Relaxed structures: Sr5Tl3

One point defect at a time was put into Sr5Tl3: Tl vacancy (10-fold site); H interstitial. The perfect cell has 32 atoms. Its lattice was held, and the atoms relaxed.

A neutral Tl vacancy (10-fold site) in Sr5Tl3 (Fmmm), 32-atom cell, relaxed in r2SCAN:
{"group": "C222", "cell": {"a": 12.481, "b": 16.168, "c": 12.481}, "sites": [["Sr", "4g", 0, 0.2566, 0], ["Sr", "4h", 0, 0.255, 0.5], ["Sr", "8l", 0.0782, 0.3951, 0.2505], ["Sr", "8l", 0.0808, 0.1094, 0.2573], ["Sr", "8l", 0.2438, 0.3913, 0.9197], ["Sr", "8l", 0.2497, 0.1058, 0.5788], ["Tl", "2b", 0, 0.5, 0], ["Tl", "2c", 0, 0.5, 0.5], ["Tl", "2d", 0, 0, 0.5], ["Tl", "4k", 0.25, 0.25, 0.128], ["Tl", "4k", 0.25, 0.25, 0.3736], ["Tl", "8l", 0.1271, 0.2467, 0.7505]]}

A neutral Tl vacancy (10-fold site) in Sr5Tl3 (Fmmm), 32-atom cell, relaxed in PBEsol:
{"group": "C222", "cell": {"a": 12.33, "b": 15.905, "c": 12.33}, "sites": [["Sr", "4g", 0, 0.2586, 0], ["Sr", "4h", 0, 0.2532, 0.5], ["Sr", "8l", 0.0798, 0.3965, 0.2509], ["Sr", "8l", 0.0822, 0.1077, 0.2558], ["Sr", "8l", 0.2453, 0.3928, 0.918], ["Sr", "8l", 0.2499, 0.3957, 0.5801], ["Tl", "2b", 0, 0.5, 0], ["Tl", "2c", 0, 0.5, 0.5], ["Tl", "2d", 0, 0, 0.5], ["Tl", "4k", 0.25, 0.25, 0.1263], ["Tl", "4k", 0.25, 0.25, 0.3749], ["Tl", "8l", 0.1256, 0.2471, 0.7498]]}

A neutral H interstitial in Sr5Tl3 (Fmmm), 32-atom cell, relaxed in r2SCAN:
{"group": "Amm2", "cell": {"a": 12.481, "b": 12.481, "c": 16.168}, "sites": [["H", "2a", 0, 0, 0.4988], ["Sr", "4c", 0.1614, 0, 0.4015], ["Sr", "4c", 0.1739, 0, 0.1044], ["Sr", "4c", 0.3261, 0, 0.8941], ["Sr", "4c", 0.3289, 0, 0.606], ["Sr", "4d", 0, 0.1621, 0.5967], ["Sr", "4d", 0, 0.1698, 0.8942], ["Sr", "4e", 0.5, 0.1733, 0.1077], ["Sr", "4e", 0.5, 0.1757, 0.3958], ["Sr", "8f", 0.2465, 0.2494, 0.2499], ["Tl", "4c", 0.1202, 0, 0.7489], ["Tl", "4c", 0.3784, 0, 0.2539], ["Tl", "4d", 0, 0.1212, 0.2471], ["Tl", "4e", 0.5, 0.1208, 0.7503], ["Tl", "8f", 0.2524, 0.247, 0.0002]]}

A neutral H interstitial in Sr5Tl3 (Fmmm), 32-atom cell, relaxed in PBEsol:
{"group": "Amm2", "cell": {"a": 12.33, "b": 12.33, "c": 15.905}, "sites": [["H", "2a", 0, 0, 0.4988], ["Sr", "4c", 0.1603, 0, 0.4017], ["Sr", "4c", 0.1722, 0, 0.1033], ["Sr", "4c", 0.3284, 0, 0.8956], ["Sr", "4c", 0.3305, 0, 0.6039], ["Sr", "4d", 0, 0.1609, 0.5962], ["Sr", "4d", 0, 0.1685, 0.8959], ["Sr", "4e", 0.5, 0.1708, 0.1063], ["Sr", "4e", 0.5, 0.1734, 0.3973], ["Sr", "8f", 0.2474, 0.2499, 0.25], ["Tl", "4c", 0.1223, 0, 0.7492], ["Tl", "4c", 0.3761, 0, 0.2542], ["Tl", "4d", 0, 0.1238, 0.2468], ["Tl", "4e", 0.5, 0.1227, 0.75], ["Tl", "8f", 0.2522, 0.2472, 0.0002]]}
